Crystal record: Ga5B2P4Sb3 (R3m)

This crystal was modelled from Ga5Al2P4Sb3 (R3m; itself made from GaP by substitution) by replacing Al by B.

How was it computed?
r2SCAN: meta-GGA DFT (VASP), gave the structure
HSE06: hybrid DFT (VASP), at the r2SCAN geometry
PBEsol: plane-wave DFT (VASP), relaxed for itself

Computing times, on virtual CPUs of a shared Intel Xeon server
Method | k-points | One run
r2SCAN (VASP) | 9×9×9 | 3.6 min on 16 CPUs
PBEsol (VASP) | 9×9×9 | 2.1 min on 12 CPUs
MS0 (VASP) | 9×9×9 | 8.4 min on 6 CPUs
HSE06 (VASP) | 5×5×5 | 2.6 h on 16 CPUs
One run is the wall time to compute the 14-atom cell from scratch, at fixed geometry with those k-points, plus any analysis of its bands, orbitals and charges, which differs between methods.

Spin-orbit coupling is left out of the properties listed below, though the crystal holds Sb. The formation energy's elemental references include orthorhombic P. The density of states is a broadened average over interpolated bands, and can be 20% or more from the value at the Fermi level itself.

Where are the atoms?
Trigonal, R3m (No. 160, hexagonal axes), with a = 3.878 Å, c = 67.146 Å
B 3a (0, 0, 0.8576), 3a (0, 0, 0.7094)
P 3a (0, 0, 0.9665), 3a (0, 0, 0.2531), 3a (0, 0, 0.1054), 3a (0, 0, 0.6802)
Ga 3a (0, 0, 0.0016), 3a (0, 0, 0.2883), 3a (0, 0, 0.5748), 3a (0, 0, 0.1401), 3a (0, 0, 0.4269)
Sb 3a (0, 0, 0.5352), 3a (0, 0, 0.8236), 3a (0, 0, 0.3874)

What does the calculation predict?
Property | r2SCAN | HSE06 | PBEsol
Band gap (eV) | 0.02 | 0.35 | 0.00
Formation energy (eV/atom) | −0.174 | n/a | −0.084
Volume per atom (Å³) | 20.82 | n/a | 20.57
Density of states within 0.4 eV of E_F (states/eV per atom) | n/a | n/a | 0.11

The r2SCAN gap is so narrow that the bands may be crossed or inverted.

What is known of its stability?
At 0 K, the machine-learned potential MACE-MPA-0 finds no imaginary vibration in a supercell of 56 atoms.